Relaxed structures: Ca2MgS3

Films of Ca2MgS3 were cut with (001), (010) or (100) faces. Each has the bulk's composition, and bare surfaces. Indices refer to the conventional cell of the ordered crystal (Immm). On the cubic axes of the simpler crystal in which Mg and Ca aren't told apart, (001) is of the type {110}, (010) is of the type {100} and (100) is of the type {110}. The in-plane lattice was held at the bulk's, and all atoms relaxed.

Ca2MgS3 (Immm), relaxed in WC (SIESTA):
{"group": "Immm", "cell": {"a": 3.886, "b": 5.55, "c": 11.647}, "sites": [["Ca", "4i", 0, 0, 0.3326], ["Mg", "2a", 0, 0, 0], ["S", "2d", 0, 0.5, 0], ["S", "4j", 0, 0.5, 0.3439]]}

The (001) surface of Ca2MgS3 (Immm), 11.6 Å film, relaxed in HSE06 (our DFT code):
12
Lattice="5.5931 0 0 0 3.8975 0 0 0 22.699" pbc="T T F"
S 2.797 0 6.561
Ca 0 0 6.653
Mg 2.797 1.949 8.248
S 0 1.949 8.437
S 2.797 0 10.214
Ca 0 0 10.463
Ca 2.797 1.949 12.236
S 0 1.949 12.485
S 2.797 0 14.262
Mg 0 0 14.451
Ca 2.797 1.949 16.046
S 0 1.949 16.138

The (001) surface of Ca2MgS3 (Immm), 11.6 Å film, relaxed in PBEsol (our DFT code):
12
Lattice="5.5395 0 0 0 3.8685 0 0 0 22.699" pbc="T T F"
S 2.77 0 6.591
Ca 0 0 6.687
Mg 2.77 1.934 8.284
S 0 1.934 8.468
S 2.77 0 10.23
Ca 0 0 10.473
Ca 2.77 1.934 12.226
S 0 1.934 12.469
S 2.77 0 14.231
Mg 0 0 14.415
Ca 2.77 1.934 16.012
S 0 1.934 16.108

The (001) surface of Ca2MgS3 (Immm), 11.6 Å film, relaxed in r2SCAN (our DFT code):
12
Lattice="5.5944 0 0 0 3.8991 0 0 0 22.699" pbc="T T F"
Ca 0 0 6.644
S 2.797 0 6.561
Mg 2.797 1.95 8.252
S 0 1.95 8.434
S 2.797 0 10.219
Ca 0 0 10.46
Ca 2.797 1.95 12.239
S 0 1.95 12.48
S 2.797 0 14.265
Mg 0 0 14.447
S 0 1.95 16.138
Ca 2.797 1.95 16.055

The (001) surface of Ca2MgS3 (Immm), 11.6 Å film, relaxed in r2SCAN+D3(BJ) (our DFT code):
12
Lattice="5.5576 0 0 0 3.8752 0 0 0 22.699" pbc="T T F"
S 2.779 0 6.572
Ca 0 0 6.653
Mg 2.779 1.938 8.272
S 0 1.938 8.451
S 2.779 0 10.22
Ca 0 0 10.465
Ca 2.779 1.938 12.234
S 0 1.938 12.479
S 2.779 0 14.248
Mg 0 0 14.427
Ca 2.779 1.938 16.046
S 0 1.938 16.127

The (001) surface of Ca2MgS3 (Immm), 11.6 Å film, relaxed in WC (SIESTA):
12
Lattice="5.5507 0 0 0 3.8854 0 0 0 22.699" pbc="T T F"
S 2.775 0 6.553
Ca 0 0 6.68
Mg 2.775 1.943 8.265
S 0 1.943 8.464
S 2.775 0 10.23
Ca 0 0 10.477
Ca 2.775 1.943 12.222
S 0 1.943 12.469
S 2.775 0 14.235
Mg 0 0 14.434
Ca 2.775 1.943 16.019
S 0 1.943 16.146

The (010) surface of Ca2MgS3 (Immm), 13.8 Å film, relaxed in HSE06 (our DFT code):
30
Lattice="11.7177 0 0 0 3.8975 0 0 0 24.0791" pbc="T T F"
S 0 0 6.443
S 4.073 0 6.424
S 7.645 0 6.424
Ca 2.011 1.949 6.474
Ca 9.707 1.949 6.474
Mg 5.859 1.949 6.738
Mg 0 0 9.145
Ca 3.879 0 9.237
Ca 7.839 0 9.237
S 1.813 1.949 9.228
S 9.904 1.949 9.228
S 5.859 1.949 9.307
S 0 0 12.04
S 4.04 0 12.04
S 7.678 0 12.04
Ca 1.945 1.949 12.04
Mg 5.859 1.949 12.04
Ca 9.773 1.949 12.04
Ca 3.879 0 14.842
Ca 7.839 0 14.842
S 5.859 1.949 14.772
Mg 0 0 14.934
S 1.813 1.949 14.851
S 9.904 1.949 14.851
Mg 5.859 1.949 17.341
S 0 0 17.636
Ca 2.011 1.949 17.605
Ca 9.707 1.949 17.605
S 4.073 0 17.655
S 7.645 0 17.655

The (010) surface of Ca2MgS3 (Immm), 13.8 Å film, relaxed in PBEsol (our DFT code):
30
Lattice="11.6141 0 0 0 3.8685 0 0 0 24.0791" pbc="T T F"
S 0 0 6.498
S 4.027 0 6.475
S 7.587 0 6.475
Ca 1.989 1.934 6.526
Ca 9.625 1.934 6.526
Mg 5.807 1.934 6.78
Mg 0 0 9.195
Ca 3.845 0 9.264
Ca 7.769 0 9.264
S 1.807 1.934 9.257
S 5.807 1.934 9.344
S 9.807 1.934 9.257
S 0 0 12.04
S 3.993 0 12.04
S 7.621 0 12.04
Ca 1.935 1.934 12.04
Mg 5.807 1.934 12.04
Ca 9.679 1.934 12.04
S 5.807 1.934 14.735
Ca 3.845 0 14.816
Ca 7.769 0 14.816
S 1.807 1.934 14.822
S 9.807 1.934 14.822
Mg 0 0 14.884
Mg 5.807 1.934 17.299
S 0 0 17.581
S 4.027 0 17.604
S 7.587 0 17.604
Ca 1.989 1.934 17.553
Ca 9.625 1.934 17.553

The (010) surface of Ca2MgS3 (Immm), 13.8 Å film, relaxed in r2SCAN (our DFT code):
30
Lattice="11.7232 0 0 0 3.8991 0 0 0 24.0791" pbc="T T F"
S 0 0 6.446
S 4.071 0 6.426
S 7.652 0 6.426
Ca 2.011 1.95 6.47
Ca 9.712 1.95 6.47
Mg 5.862 1.95 6.736
Mg 0 0 9.151
Ca 3.88 0 9.238
Ca 7.843 0 9.238
S 1.818 1.95 9.228
S 9.905 1.95 9.228
S 5.862 1.95 9.308
S 0 0 12.04
S 4.037 0 12.04
S 7.686 0 12.04
Ca 1.948 1.95 12.04
Mg 5.862 1.95 12.04
Ca 9.775 1.95 12.04
Ca 3.88 0 14.841
Ca 7.843 0 14.841
S 5.862 1.95 14.771
Mg 0 0 14.928
S 1.818 1.95 14.851
S 9.905 1.95 14.851
Mg 5.862 1.95 17.344
S 0 0 17.633
Ca 2.011 1.95 17.609
Ca 9.712 1.95 17.609
S 4.071 0 17.653
S 7.652 0 17.653

The (010) surface of Ca2MgS3 (Immm), 13.8 Å film, relaxed in r2SCAN+D3(BJ) (our DFT code):
30
Lattice="11.6514 0 0 0 3.8752 0 0 0 24.0791" pbc="T T F"
S 4.048 0 6.449
S 7.603 0 6.449
S 0 0 6.47
Ca 2 1.938 6.491
Ca 9.652 1.938 6.491
Mg 5.826 1.938 6.76
Mg 0 0 9.18
S 1.805 1.938 9.244
S 9.846 1.938 9.244
Ca 3.853 0 9.253
Ca 7.798 0 9.253
S 5.826 1.938 9.328
S 0 0 12.04
S 4.013 0 12.04
S 7.639 0 12.04
Ca 1.942 1.938 12.04
Mg 5.826 1.938 12.04
Ca 9.71 1.938 12.04
Ca 3.853 0 14.826
Ca 7.798 0 14.826
S 1.805 1.938 14.835
S 5.826 1.938 14.752
S 9.846 1.938 14.835
Mg 0 0 14.899
Mg 5.826 1.938 17.319
S 0 0 17.609
S 4.048 0 17.63
S 7.603 0 17.63
Ca 2 1.938 17.588
Ca 9.652 1.938 17.588

The (010) surface of Ca2MgS3 (Immm), 13.8 Å film, relaxed in WC (SIESTA):
30
Lattice="11.6462 0 0 0 3.8854 0 0 0 24.0791" pbc="T T F"
S 0 0 6.488
S 4.028 0 6.458
S 7.618 0 6.458
Ca 1.992 1.943 6.522
Ca 9.655 1.943 6.522
Mg 5.823 1.943 6.763
Mg 0 0 9.184
Ca 3.858 0 9.256
Ca 7.788 0 9.256
S 1.821 1.943 9.253
S 5.823 1.943 9.338
S 9.825 1.943 9.253
S 0 0 12.04
S 3.997 0 12.04
S 7.65 0 12.04
Ca 1.94 1.943 12.04
Mg 5.823 1.943 12.04
Ca 9.706 1.943 12.04
S 5.823 1.943 14.741
Ca 3.858 0 14.823
Ca 7.788 0 14.823
S 1.821 1.943 14.826
S 9.825 1.943 14.826
Mg 0 0 14.895
Mg 5.823 1.943 17.316
S 0 0 17.591
S 4.028 0 17.621
S 7.618 0 17.621
Ca 1.992 1.943 17.557
Ca 9.655 1.943 17.557

The (100) surface of Ca2MgS3 (Immm), 11.6 Å film, relaxed in HSE06 (our DFT code):
36
Lattice="11.7177 0 0 0 5.5931 0 0 0 22.6712" pbc="T T F"
S 5.859 0 6.382
S 1.85 0 6.456
S 9.867 0 6.456
Ca 1.984 2.797 6.549
Ca 9.733 2.797 6.549
Mg 5.859 2.797 6.93
Mg 0 0 8.166
Ca 3.899 0 8.286
Ca 7.819 0 8.286
S 0 2.797 8.352
S 3.984 2.797 8.438
S 7.734 2.797 8.438
S 5.859 0 10.323
S 1.823 0 10.358
S 9.895 0 10.358
Ca 1.935 2.797 10.416
Ca 9.783 2.797 10.416
Mg 5.859 2.797 10.529
Mg 0 0 12.142
Ca 3.924 0 12.255
Ca 7.794 0 12.255
S 0 2.797 12.348
S 4.036 2.797 12.313
S 7.682 2.797 12.313
S 1.875 0 14.233
S 9.842 0 14.233
S 5.859 0 14.319
Ca 1.96 2.797 14.385
Ca 9.758 2.797 14.385
Mg 5.859 2.797 14.505
Mg 0 0 15.741
Ca 3.875 0 16.122
Ca 7.843 0 16.122
S 4.008 2.797 16.215
S 7.709 2.797 16.215
S 0 2.797 16.29

The (100) surface of Ca2MgS3 (Immm), 11.6 Å film, relaxed in PBEsol (our DFT code):
36
Lattice="11.6141 0 0 0 5.5395 0 0 0 22.6712" pbc="T T F"
S 5.807 0 6.419
S 1.837 0 6.494
S 9.777 0 6.494
Ca 1.962 2.77 6.591
Ca 9.652 2.77 6.591
Mg 5.807 2.77 6.933
Mg 0 0 8.23
Ca 3.859 0 8.314
Ca 7.755 0 8.314
S 0 2.77 8.391
S 3.94 2.77 8.468
S 7.674 2.77 8.468
S 5.807 0 10.326
S 1.813 0 10.362
S 9.802 0 10.362
Ca 1.92 2.77 10.429
Ca 9.694 2.77 10.429
Mg 5.807 2.77 10.503
Mg 0 0 12.169
Ca 3.887 0 12.242
Ca 7.727 0 12.242
S 0 2.77 12.346
S 3.995 2.77 12.309
S 7.62 2.77 12.309
S 1.867 0 14.203
S 9.747 0 14.203
S 5.807 0 14.28
Ca 1.948 2.77 14.357
Mg 5.807 2.77 14.441
Ca 9.666 2.77 14.357
Mg 0 0 15.738
Ca 3.845 0 16.081
Ca 7.769 0 16.081
S 3.97 2.77 16.177
S 7.644 2.77 16.177
S 0 2.77 16.252

The (100) surface of Ca2MgS3 (Immm), 11.6 Å film, relaxed in r2SCAN (our DFT code):
36
Lattice="11.7232 0 0 0 5.5944 0 0 0 22.6712" pbc="T T F"
S 5.862 0 6.386
S 1.853 0 6.46
S 9.87 0 6.46
Ca 1.986 2.797 6.545
Ca 9.737 2.797 6.545
Mg 5.862 2.797 6.922
Mg 0 0 8.177
Ca 3.899 0 8.291
Ca 7.825 0 8.291
S 0 2.797 8.353
S 3.985 2.797 8.438
S 7.738 2.797 8.438
S 5.862 0 10.327
S 1.827 0 10.358
S 9.896 0 10.358
Ca 1.938 2.797 10.414
Ca 9.785 2.797 10.414
Mg 5.862 2.797 10.521
Mg 0 0 12.15
Ca 3.924 0 12.258
Ca 7.8 0 12.258
S 0 2.797 12.345
S 4.035 2.797 12.313
S 7.688 2.797 12.313
S 1.876 0 14.233
S 9.847 0 14.233
S 5.862 0 14.318
Ca 1.963 2.797 14.38
Ca 9.76 2.797 14.38
Mg 5.862 2.797 14.494
Mg 0 0 15.749
Ca 3.876 0 16.126
Ca 7.848 0 16.126
S 4.009 2.797 16.211
S 7.715 2.797 16.211
S 0 2.797 16.285

The (100) surface of Ca2MgS3 (Immm), 11.6 Å film, relaxed in r2SCAN+D3(BJ) (our DFT code):
36
Lattice="11.6514 0 0 0 5.5576 0 0 0 22.6712" pbc="T T F"
S 5.826 0 6.396
S 1.84 0 6.474
S 9.812 0 6.474
Ca 1.975 2.779 6.558
Ca 9.677 2.779 6.558
Mg 5.826 2.779 6.928
Mg 0 0 8.21
Ca 3.872 0 8.307
Ca 7.78 0 8.307
S 0 2.779 8.372
S 3.963 2.779 8.457
S 7.688 2.779 8.457
S 5.826 0 10.328
S 1.813 0 10.359
S 9.838 0 10.359
Ca 1.928 2.779 10.419
Ca 9.724 2.779 10.419
Mg 5.826 2.779 10.511
Mg 0 0 12.16
Ca 3.898 0 12.252
Ca 7.754 0 12.252
S 0 2.779 12.343
S 4.012 2.779 12.312
S 7.639 2.779 12.312
S 1.863 0 14.214
S 9.789 0 14.214
S 5.826 0 14.299
Ca 1.954 2.779 14.364
Ca 9.698 2.779 14.364
Mg 5.826 2.779 14.462
Mg 0 0 15.744
Ca 3.851 0 16.113
Ca 7.8 0 16.113
S 3.986 2.779 16.197
S 7.665 2.779 16.197
S 0 2.779 16.276

The (100) surface of Ca2MgS3 (Immm), 11.6 Å film, relaxed in WC (SIESTA):
36
Lattice="11.6462 0 0 0 5.5507 0 0 0 22.6712" pbc="T T F"
S 5.823 0 6.389
S 1.848 0 6.458
S 9.798 0 6.458
Ca 1.966 2.775 6.578
Ca 9.68 2.775 6.578
Mg 5.823 2.775 6.904
Mg 0 0 8.215
Ca 3.868 0 8.293
Ca 7.778 0 8.293
S 0 2.775 8.388
S 3.941 2.775 8.462
S 7.705 2.775 8.462
S 5.823 0 10.313
S 1.824 0 10.353
S 9.822 0 10.353
Ca 1.924 2.775 10.437
Ca 9.722 2.775 10.437
Mg 5.823 2.775 10.493
Mg 0 0 12.178
Ca 3.899 0 12.235
Ca 7.747 0 12.235
S 3.999 2.775 12.318
S 7.647 2.775 12.318
S 0 2.775 12.359
S 1.882 0 14.209
S 9.765 0 14.209
S 5.823 0 14.283
Ca 1.955 2.775 14.378
Ca 9.691 2.775 14.378
Mg 5.823 2.775 14.456
Mg 0 0 15.767
Ca 3.857 0 16.093
Ca 7.789 0 16.093
S 3.975 2.775 16.213
S 7.671 2.775 16.213
S 0 2.775 16.282
